Relaxed structures: Na2PbHgCl6

A uniaxial stress strained Na2PbHgCl6 along [1-100]. Positive strain is tensile. The atoms and the rest of the lattice relaxed, so that the only stress is the imposed one.

Na2PbHgCl6 (R3), relaxed in LDA (SIESTA):
{"group": "R3", "cell": {"a": 6.843, "c": 18.117}, "sites": [["Cl", "9b", 0.0119, 0.3572, 0.5488], ["Cl", "9b", 0.0516, 0.689, 0.046], ["Hg", "3a", 0, 0, 0.2827], ["Na", "3a", 0, 0, 0.4841], ["Na", "3a", 0, 0, 0.9769], ["Pb", "3a", 0, 0, 0.7766]]}

Na2PbHgCl6 (R3), -1.5% uniaxial strain along [1-100], relaxed in r2SCAN (our DFT code):
10
Lattice="-2.0029 3.5524 -6.3562 3.9882 0.0179 -6.3405 -2.0023 -3.5156 -6.3357" pbc="T T T"
Na -0.001 0.06 -18.62
Pb -0.027 0.049 -14.832
Cl 0.046 -2.448 -10.456
Cl -2.139 1.219 -10.469
Cl 2.061 1.346 -10.468
Na 0.002 0.023 -9.159
Cl -1.757 -1.083 -7.189
Cl 1.803 -0.976 -7.197
Cl -0.064 2.098 -7.215
Hg -0.015 0.001 -5.362

Na2PbHgCl6 (R3), -1.5% uniaxial strain along [1-100], relaxed in PBEsol (our DFT code):
10
Lattice="-1.998 3.5414 -6.3058 3.9782 0.0172 -6.2905 -1.9978 -3.5068 -6.2865" pbc="T T T"
Na -0.002 0.058 -18.503
Pb -0.026 0.045 -14.731
Cl 0.042 -2.477 -10.364
Cl -2.165 1.239 -10.372
Cl 2.087 1.354 -10.375
Na 0.001 0.022 -9.111
Cl -1.761 -1.043 -7.121
Cl 1.769 -1.004 -7.127
Cl -0.026 2.077 -7.143
Hg -0.014 0.003 -5.325

Na2PbHgCl6 (R3), -1.5% uniaxial strain along [1-100], relaxed in LDA (SIESTA):
10
Lattice="-1.9546 3.4532 -6.0887 3.882 0.0096 -6.0749 -1.9548 -3.4344 -6.0784" pbc="T T T"
Na -0.007 0.035 -17.803
Pb -0.038 0.03 -14.177
Cl 0.047 -2.386 -10.017
Cl -2.087 1.18 -10.012
Cl 1.993 1.306 -10.015
Na -0.002 0.001 -8.818
Cl -1.668 -1.13 -6.919
Cl 1.783 -0.89 -6.916
Cl -0.149 2.006 -6.93
Hg -0.018 -0.001 -5.166

Na2PbHgCl6 (R3), -0.75% uniaxial strain along [1-100], relaxed in r2SCAN (our DFT code):
10
Lattice="-2.0151 3.5329 -6.3333 4.0214 0.0096 -6.3251 -2.0149 -3.5134 -6.3224" pbc="T T T"
Na -0.001 0.032 -18.576
Pb -0.014 0.026 -14.788
Cl 0.055 -2.46 -10.43
Cl -2.157 1.2 -10.437
Cl 2.085 1.321 -10.437
Na 0.001 0.012 -9.139
Cl -1.763 -1.083 -7.175
Cl 1.814 -0.982 -7.179
Cl -0.059 2.088 -7.188
Hg -0.008 0.001 -5.344

Na2PbHgCl6 (R3), -0.75% uniaxial strain along [1-100], relaxed in PBEsol (our DFT code):
10
Lattice="-2.01 3.5225 -6.2822 4.0116 0.0089 -6.2745 -2.01 -3.5049 -6.2723" pbc="T T T"
Na -0.001 0.03 -18.458
Pb -0.013 0.023 -14.686
Cl 0.052 -2.49 -10.336
Cl -2.182 1.219 -10.341
Cl 2.113 1.33 -10.342
Na 0.001 0.011 -9.09
Cl -1.767 -1.043 -7.105
Cl 1.78 -1.009 -7.108
Cl -0.021 2.068 -7.116
Hg -0.007 0.002 -5.306

Na2PbHgCl6 (R3), -0.75% uniaxial strain along [1-100], relaxed in LDA (SIESTA):
10
Lattice="-1.9653 3.4378 -6.0642 3.916 0.0044 -6.0571 -1.9649 -3.4282 -6.0591" pbc="T T T"
Na -0.004 0.017 -17.752
Pb -0.019 0.015 -14.124
Cl 0.058 -2.396 -9.98
Cl -2.102 1.161 -9.978
Cl 2.02 1.285 -9.979
Na -0.001 0 -8.795
Cl -1.669 -1.124 -6.897
Cl 1.793 -0.889 -6.896
Cl -0.141 2.005 -6.902
Hg -0.01 -0.001 -5.144

Na2PbHgCl6 (R3), +0.75% uniaxial strain along [1-100], relaxed in r2SCAN (our DFT code):
10
Lattice="-2.0399 3.4902 -6.2882 4.0877 -0.01 -6.2964 -2.04 -3.5104 -6.2995" pbc="T T T"
Na 0 -0.033 -18.495
Pb 0.013 -0.026 -14.707
Cl 0.075 -2.488 -10.384
Cl -2.192 1.158 -10.377
Cl 2.133 1.267 -10.377
Na 0 -0.013 -9.102
Cl -1.776 -1.088 -7.149
Cl 1.835 -0.997 -7.145
Cl -0.052 2.061 -7.136
Hg 0.007 -0.002 -5.31

Na2PbHgCl6 (R3), +0.75% uniaxial strain along [1-100], relaxed in PBEsol (our DFT code):
10
Lattice="-2.0349 3.4821 -6.2364 4.0777 -0.0095 -6.2443 -2.0348 -3.5009 -6.247" pbc="T T T"
Na 0 -0.032 -18.373
Pb 0.012 -0.024 -14.601
Cl 0.071 -2.517 -10.285
Cl -2.215 1.177 -10.28
Cl 2.161 1.279 -10.279
Na -0.001 -0.012 -9.05
Cl -1.781 -1.044 -7.076
Cl 1.8 -1.021 -7.072
Cl -0.012 2.046 -7.063
Hg 0.007 -0.002 -5.27

Na2PbHgCl6 (R3), +0.75% uniaxial strain along [1-100], relaxed in LDA (SIESTA):
10
Lattice="-1.9848 3.4061 -6.0167 3.9852 -0.0042 -6.024 -1.9847 -3.4143 -6.0211" pbc="T T T"
Na 0.007 -0.015 -17.651
Pb 0.02 -0.014 -14.022
Cl 0.084 -2.411 -9.911
Cl -2.131 1.124 -9.911
Cl 2.073 1.243 -9.913
Na 0.002 -0.001 -8.751
Cl -1.669 -1.113 -6.855
Cl 1.814 -0.885 -6.855
Cl -0.125 2.004 -6.848
Hg 0.009 0.002 -5.101

Na2PbHgCl6 (R3), +1.5% uniaxial strain along [1-100], relaxed in r2SCAN (our DFT code):
10
Lattice="-2.0521 3.4683 -6.2666 4.1213 -0.0203 -6.2836 -2.0519 -3.5084 -6.2893" pbc="T T T"
Na 0.001 -0.067 -18.458
Pb 0.027 -0.053 -14.669
Cl 0.086 -2.5 -10.363
Cl -2.208 1.139 -10.348
Cl 2.156 1.24 -10.35
Na 0 -0.027 -9.084
Cl -1.783 -1.091 -7.139
Cl 1.847 -1.006 -7.129
Cl -0.047 2.048 -7.11
Hg 0.014 -0.003 -5.293

Na2PbHgCl6 (R3), +1.5% uniaxial strain along [1-100], relaxed in PBEsol (our DFT code):
10
Lattice="-2.0477 3.4604 -6.2146 4.1105 -0.0194 -6.2304 -2.0475 -3.4989 -6.2362" pbc="T T T"
Na -0.001 -0.064 -18.335
Pb 0.024 -0.05 -14.562
Cl 0.08 -2.53 -10.263
Cl -2.232 1.156 -10.252
Cl 2.184 1.252 -10.25
Na -0.001 -0.026 -9.031
Cl -1.79 -1.046 -7.064
Cl 1.811 -1.028 -7.056
Cl -0.008 2.033 -7.038
Hg 0.014 -0.004 -5.254

Na2PbHgCl6 (R3), +1.5% uniaxial strain along [1-100], relaxed in LDA (SIESTA):
10
Lattice="-1.9931 3.3873 -5.9937 4.0215 -0.0102 -6.0109 -1.9929 -3.4075 -6.0047" pbc="T T T"
Na 0.017 -0.037 -17.609
Pb 0.042 -0.032 -13.978
Cl 0.1 -2.418 -9.883
Cl -2.142 1.103 -9.879
Cl 2.101 1.218 -9.885
Na 0.007 -0.003 -8.729
Cl -1.668 -1.108 -6.836
Cl 1.826 -0.887 -6.835
Cl -0.115 2.001 -6.823
Hg 0.02 0.002 -5.081

Na2PbHgCl6 (R3), +1.5% uniaxial strain along [1-100], other dimensions held, relaxed in r2SCAN (our DFT code):
10
Lattice="-2.0578 3.5115 -6.3111 4.1155 0 -6.3111 -2.0578 -3.5115 -6.3111" pbc="T T T"
Na -0.01 -0.002 -18.556
Pb 0.009 -0.006 -14.749
Cl 0.071 -2.496 -10.4
Cl -2.224 1.189 -10.403
Cl 2.153 1.288 -10.408
Na -0.008 0.002 -9.13
Cl -1.797 -1.065 -7.166
Cl 1.834 -0.996 -7.158
Cl -0.035 2.079 -7.148
Hg 0.007 0.007 -5.323

Na2PbHgCl6 (R3), +1.5% uniaxial strain along [1-100], other dimensions held, relaxed in PBEsol (our DFT code):
10
Lattice="-2.0527 3.5028 -6.2591 4.1054 0 -6.2591 -2.0527 -3.5028 -6.2591" pbc="T T T"
Na -0.009 -0.002 -18.435
Pb 0.009 -0.005 -14.643
Cl 0.066 -2.527 -10.302
Cl -2.248 1.206 -10.307
Cl 2.183 1.299 -10.311
Na -0.008 0.002 -9.078
Cl -1.802 -1.021 -7.093
Cl 1.798 -1.02 -7.085
Cl 0.005 2.062 -7.076
Hg 0.007 0.006 -5.285

Na2PbHgCl6 (R3), +1.5% uniaxial strain along [1-100], other dimensions held, relaxed in LDA (SIESTA):
10
Lattice="-2.0048 3.4211 -6.0396 4.0096 0 -6.0396 -2.0048 -3.4211 -6.0396" pbc="T T T"
Na -0.013 -0.003 -17.726
Pb 0.011 -0.006 -14.077
Cl 0.072 -2.428 -9.934
Cl -2.161 1.137 -9.949
Cl 2.086 1.253 -9.947
Na -0.009 0.008 -8.779
Cl -1.696 -1.087 -6.866
Cl 1.807 -0.894 -6.87
Cl -0.106 2.016 -6.857
Hg 0.008 0.005 -5.114
